Li2MgZrSe2S2 (P2/m)

Li2MgZrSe2S2 was built from Li2MgZrSe4 (P2/m) by replacing 50% of the Se by S in an ordered pattern.

PBEsol: plane-wave DFT (VASP), gave the structure
G0W0@HSE06: many-body GW (VASP), at the PBEsol geometry
PET-MAD-S 1.6: machine-learned potential, relaxed for itself

Computing times, on virtual CPUs of a shared AMD EPYC server
Method | k-points | One run
PBEsol (VASP) | 4×7×4 | not given
r2SCAN (GPAW) | 4×7×4 | 2.9 min on 6 CPUs
TASK (GPAW) | 4×7×4 | 2.4 min on 2 CPUs
DD-r2SCANH (VASP) | 2×4×2 | not given
HSE06 (VASP) | 3×4×3 | not given
G0W0@HSE06 (VASP) | 2×4×2 | not given
PET-MAD-S 1.6 | n/a | under 1 s on 1 CPU
One run is the wall time to compute the 8-atom cell from scratch, at fixed geometry with those k-points, plus any analysis of its bands, orbitals and charges, which differs between methods. One run of DD-r2SCANH (VASP) leaves out the run for its permittivity. Semilocal runs correct the energies, forces and stresses of HSE06 (VASP) for a coarse k-mesh, and a single run's time leaves them out.

The G0W0@HSE06 gap is rough, as its basis and k-mesh aren't fully converged. The formation energy's elemental references include the S8 molecule.

The crystal is monoclinic, P2/m (No. 10), with a = 6.458 Å, b = 3.766 Å, c = 6.519 Å, β = 109.0°. Its sites are Li 1a (0, 0, 0), 1e (1/2, 1/2, 0); Mg 1f (0, 1/2, 1/2); S 2m (0.250, 0, 0.729); Se 2n (0.251, 1/2, 0.242); Zr 1g (1/2, 0, 1/2).

At 0 K, PBEsol finds a vibration that is very soft or unstable, though PBEsol in the program GPAW finds no imaginary vibration at the zone centre. Its PBEsol energy of mixing from Li2MgZrSe4 and Li2MgZrS4 in the P2/m structure is +21 meV/atom.

Property | PBEsol | G0W0@HSE06 | PET-MAD-S 1.6
Band gap (eV) | 0.51 | 1.85 | n/a
Formation energy (eV/atom) | −1.394 | n/a | −1.610
Volume per atom (Å³) | 18.73 | n/a | 19.30
Bulk modulus (GPa) | 52 | n/a | 50
Harmonic-mean electron mass (m_e) | 0.299 | n/a | n/a

In PBEsol the gap is direct; the valence edge is mainly S p and Se p; the conduction edge is mainly Zr d. TASK in the program GPAW disagrees on the harmonic-mean electron mass, giving 0.414 m_e. r2SCAN in the program GPAW disagrees on the harmonic-mean electron mass, giving 0.409 m_e.